Relaxed structures: Pb7SnS6Se2

In Pb7SnS6Se2, one S atom in 12 (next to 4 Pb and 2 Sn) was replaced by P, Cl or As. All runs used one cell of 32 atoms, in which the atoms and the lattice relaxed.

Pb7SnS6Se2 (P2/m), relaxed in r2SCAN:
{"group": "P2/m", "cell": {"a": 7.358, "b": 4.249, "c": 14.091, "beta": 100.05}, "sites": [["Pb", "1c", 0, 0, 0.5], ["Pb", "1d", 0.5, 0, 0], ["Pb", "1h", 0.5, 0.5, 0.5], ["Pb", "2m", 0.252, 0, 0.2421], ["Pb", "2n", 0.2571, 0.5, 0.7545], ["S", "2m", 0.1223, 0, 0.8792], ["S", "2m", 0.3748, 0, 0.6267], ["S", "2n", 0.3682, 0.5, 0.1189], ["Se", "2n", 0.1228, 0.5, 0.3704], ["Sn", "1b", 0, 0.5, 0]]}

P substituting for S (next to 4 Pb and 2 Sn) in Pb7SnS6Se2 (P2/m), 1 in 12, relaxed in r2SCAN:
32
Lattice="0 8.4423 0 7.3377 -4.2212 -0.0101 -4.8728 0 -13.8886" pbc="T T T"
Pb -1.217 0 -13.858
Pb -1.229 4.221 -13.889
Sn 2.352 -2 -13.818
Sn 2.352 2 -13.818
P 1.292 0 -12.258
S -2.449 2.115 -12.231
S 1.276 4.221 -12.238
S -2.449 6.327 -12.231
Pb -3.688 4.221 -10.565
Pb -3.626 0 -10.528
Pb -0.042 2.101 -10.499
Pb -0.042 6.342 -10.499
Se 2.468 -2.11 -8.756
Se 2.468 2.11 -8.756
S -1.187 0 -8.732
S -1.135 4.221 -8.687
Pb 1.235 0 -6.959
Pb 1.22 4.221 -6.974
Pb 4.89 -2.121 -6.938
Pb 4.89 2.121 -6.938
S 3.751 4.221 -5.256
S 3.682 0 -5.196
Se 0.037 2.111 -5.147
Se 0.037 6.331 -5.147
Pb 2.456 -2.08 -3.369
Pb 6.078 0 -3.386
Pb 2.456 2.08 -3.369
Pb 6.102 4.221 -3.361
S 1.274 0 -1.835
S 1.182 4.221 -1.666
S 4.967 -2.104 -1.637
S 4.967 2.104 -1.637

P substituting for S (next to 4 Pb and 2 Sn) in Pb7SnS6Se2 (P2/m), 1 in 12, relaxed in PBEsol:
32
Lattice="0 8.3479 0 7.2387 -4.1739 -0.0008 -4.8244 0 -13.704" pbc="T T T"
Sn 2.371 -2.019 -13.654
Pb -1.182 0 -13.683
Sn 2.371 2.019 -13.654
P 1.251 0 -12.069
S -2.455 2.09 -12.083
S 1.243 4.174 -12.064
S -2.455 6.258 -12.083
Pb -0.018 -2.05 -10.399
Pb -3.573 0 -10.383
Pb -0.018 2.05 -10.399
Pb -3.622 4.174 -10.419
Se 2.409 -2.09 -8.634
S -1.198 0 -8.603
Se 2.409 2.09 -8.634
S -1.188 4.174 -8.531
Pb 1.209 0 -6.858
Pb -2.404 2.096 -6.865
Pb 1.2 4.174 -6.86
Pb -2.404 6.252 -6.865
S 3.611 0 -5.106
Se 0.013 2.085 -5.072
S 3.623 4.174 -5.109
Se 0.013 6.263 -5.072
Pb 2.444 -2.071 -3.332
Pb 5.99 0 -3.328
Pb 2.444 2.071 -3.332
Pb 6.007 4.174 -3.308
S 1.184 0 -1.713
S 4.875 -2.084 -1.62
S 4.875 2.084 -1.62
S 1.161 4.174 -1.63
Pb 3.618 4.174 0

Cl substituting for S (next to 4 Pb and 2 Sn) in Pb7SnS6Se2 (P2/m), 1 in 12, relaxed in r2SCAN:
32
Lattice="0 8.5038 0 7.4627 -4.2519 -0.0565 -4.8684 0 -13.8916" pbc="T T T"
S 1.504 4.252 -12.426
S -2.393 2.103 -12.25
S -2.393 6.4 -12.25
Cl 1.223 0 -12.113
Pb -3.604 0 -10.514
Pb -0.067 2.149 -10.372
Pb -3.563 4.252 -10.448
Pb -0.067 6.355 -10.372
Se 2.565 -2.13 -8.796
S -1.087 0 -8.827
Se 2.565 2.13 -8.796
S -1.242 4.252 -8.733
Pb 1.323 0 -6.96
Pb 4.992 -2.089 -6.934
Pb 4.992 2.089 -6.934
Pb 1.313 4.252 -6.937
S 3.885 0 -5.354
Se 0.063 2.123 -5.175
S 3.737 4.252 -5.205
Se 0.063 6.381 -5.175
Pb 6.162 4.252 -3.454
Pb 6.235 0 -3.391
Pb 2.569 2.204 -3.449
Pb 2.569 6.3 -3.449
S 1.407 4.252 -1.896
S 5.044 -2.151 -1.718
S 5.044 2.151 -1.718
S 1.146 0 -1.572
Sn 7.447 -2.316 -0.094
Pb 3.636 0 -0.053
Sn 7.447 2.316 -0.094
Pb 3.66 4.252 -0.042

Cl substituting for S (next to 4 Pb and 2 Sn) in Pb7SnS6Se2 (P2/m), 1 in 12, relaxed in PBEsol:
32
Lattice="0 8.3993 0 7.3349 -4.1997 -0.0277 -4.8371 0 -13.7102" pbc="T T T"
S -2.43 2.093 -12.098
S 1.352 4.2 -12.149
S -2.43 6.307 -12.098
Cl 1.244 0 -12.013
Pb -3.58 0 -10.382
Pb -0.068 2.149 -10.269
Pb -3.519 4.2 -10.319
Pb -0.068 6.251 -10.269
Se 2.474 -2.104 -8.662
Se 2.474 2.104 -8.662
S -1.159 0 -8.643
S -1.209 4.2 -8.624
Pb 1.264 0 -6.857
Pb 4.892 -2.097 -6.835
Pb 4.892 2.097 -6.835
Pb 1.264 4.2 -6.841
S 3.717 0 -5.188
Se 0.027 2.096 -5.09
S 3.67 4.2 -5.136
Se 0.027 6.303 -5.09
Pb 2.516 2.146 -3.382
Pb 6.05 4.2 -3.379
Pb 2.516 6.253 -3.382
Pb 6.103 0 -3.331
S 4.933 -2.108 -1.666
S 4.933 2.108 -1.666
S 1.259 4.2 -1.739
S 1.17 0 -1.606
Pb 3.6 0 -0.062
Sn 0.036 1.971 -0.049
Pb 3.654 4.2 -0.017
Sn 0.036 6.428 -0.049

As substituting for S (next to 4 Pb and 2 Sn) in Pb7SnS6Se2 (P2/m), 1 in 12, relaxed in r2SCAN:
32
Lattice="0 8.4186 0 7.3959 -4.2093 -0.0197 -4.8932 0 -13.9331" pbc="T T T"
Sn 2.322 -2.105 -13.902
Pb -1.262 0 -13.918
Sn 2.322 2.105 -13.902
S 1.347 4.209 -12.354
As 1.305 0 -12.283
S -2.404 2.1 -12.242
S -2.404 6.319 -12.242
Pb -3.684 4.209 -10.589
Pb -3.616 0 -10.547
Pb -0.054 2.091 -10.5
Pb -0.054 6.327 -10.5
Se 2.528 -2.105 -8.78
S -1.149 0 -8.796
Se 2.528 2.105 -8.78
S -1.12 4.209 -8.661
Pb 1.272 0 -6.986
Pb 1.229 4.209 -7.016
Pb 4.922 -2.098 -6.94
Pb 4.922 2.098 -6.94
S 3.772 0 -5.276
Se 0.057 2.108 -5.165
S 3.805 4.209 -5.242
Se 0.057 6.311 -5.165
Pb 6.12 0 -3.408
Pb 2.442 2.105 -3.383
Pb 6.124 4.209 -3.408
Pb 2.442 6.314 -3.383
S 1.276 0 -1.828
S 1.269 4.209 -1.782
S 5.021 -2.113 -1.641
S 5.021 2.113 -1.641
Pb 3.586 4.209 -0.017

As substituting for S (next to 4 Pb and 2 Sn) in Pb7SnS6Se2 (P2/m), 1 in 12, relaxed in PBEsol:
32
Lattice="0 8.3618 0 7.2542 -4.1809 -0.001 -4.8342 0 -13.7263" pbc="T T T"
Sn 2.394 -2.071 -13.707
Sn 2.394 2.071 -13.707
As 1.25 0 -12.08
S -2.458 2.089 -12.105
S 1.252 4.181 -12.094
S -2.458 6.273 -12.105
Pb -0.038 -2.074 -10.386
Pb -3.583 0 -10.401
Pb -0.038 2.074 -10.386
Pb -3.592 4.181 -10.41
Se 2.417 -2.095 -8.643
S -1.204 0 -8.61
Se 2.417 2.095 -8.643
S -1.19 4.181 -8.514
Pb 1.213 0 -6.869
Pb -2.414 2.098 -6.864
Pb 1.206 4.181 -6.866
Pb -2.414 6.264 -6.864
S 3.622 0 -5.117
Se 0.014 2.089 -5.08
S 3.627 4.181 -5.111
Se 0.014 6.272 -5.08
Pb 2.452 -2.084 -3.347
Pb 6.008 0 -3.328
Pb 2.452 2.084 -3.347
Pb 6.01 4.181 -3.327
S 1.176 0 -1.73
S 1.177 4.181 -1.651
S 4.884 -2.095 -1.632
S 4.884 2.095 -1.632
Pb 3.624 0 0
Pb 3.622 4.181 -0.003
